Relaxed structures: K3Na2Cl5

A uniaxial stress strained K3Na2Cl5 along [010]. Positive strain is tensile. The atoms and the rest of the lattice relaxed, so that the only stress is the imposed one.

K3Na2Cl5 (Immm), relaxed in PBEsol (GPAW):
{"group": "Immm", "cell": {"a": 4.166, "b": 6.053, "c": 21.261}, "sites": [["Cl", "2d", 0, 0.5, 0], ["Cl", "4j", 0, 0.5, 0.2108], ["Cl", "4j", 0, 0.5, 0.3907], ["K", "2a", 0, 0, 0], ["K", "4i", 0, 0, 0.3933], ["Na", "4i", 0, 0, 0.2026]]}

K3Na2Cl5 (Immm), -0.5% uniaxial strain along [010], relaxed in PBEsol (GPAW):
{"group": "Immm", "cell": {"a": 4.169, "b": 6.022, "c": 21.276}, "sites": [["Cl", "2d", 0, 0.5, 0], ["Cl", "4j", 0, 0.5, 0.2107], ["Cl", "4j", 0, 0.5, 0.3906], ["K", "2a", 0, 0, 0], ["K", "4i", 0, 0, 0.3933], ["Na", "4i", 0, 0, 0.2027]]}

K3Na2Cl5 (Immm), +0.5% uniaxial strain along [010], relaxed in PBEsol (GPAW):
{"group": "Immm", "cell": {"a": 4.164, "b": 6.083, "c": 21.247}, "sites": [["Cl", "2d", 0, 0.5, 0], ["Cl", "4j", 0, 0.5, 0.2108], ["Cl", "4j", 0, 0.5, 0.3907], ["K", "2a", 0, 0, 0], ["K", "4i", 0, 0, 0.3933], ["Na", "4i", 0, 0, 0.2026]]}

K3Na2Cl5 (Immm), +1% uniaxial strain along [010], relaxed in PBEsol (GPAW):
{"group": "Immm", "cell": {"a": 4.161, "b": 6.113, "c": 21.233}, "sites": [["Cl", "2d", 0, 0.5, 0], ["Cl", "4j", 0, 0.5, 0.2109], ["Cl", "4j", 0, 0.5, 0.3907], ["K", "2a", 0, 0, 0], ["K", "4i", 0, 0, 0.3933], ["Na", "4i", 0, 0, 0.2025]]}

K3Na2Cl5 (Immm), +1% uniaxial strain along [010], other dimensions held, relaxed in PBEsol (GPAW):
{"group": "Immm", "cell": {"a": 4.166, "b": 6.113, "c": 21.261}, "sites": [["Cl", "2d", 0, 0.5, 0], ["Cl", "4j", 0, 0.5, 0.2108], ["Cl", "4j", 0, 0.5, 0.3907], ["K", "2a", 0, 0, 0], ["K", "4i", 0, 0, 0.3932], ["Na", "4i", 0, 0, 0.2026]]}
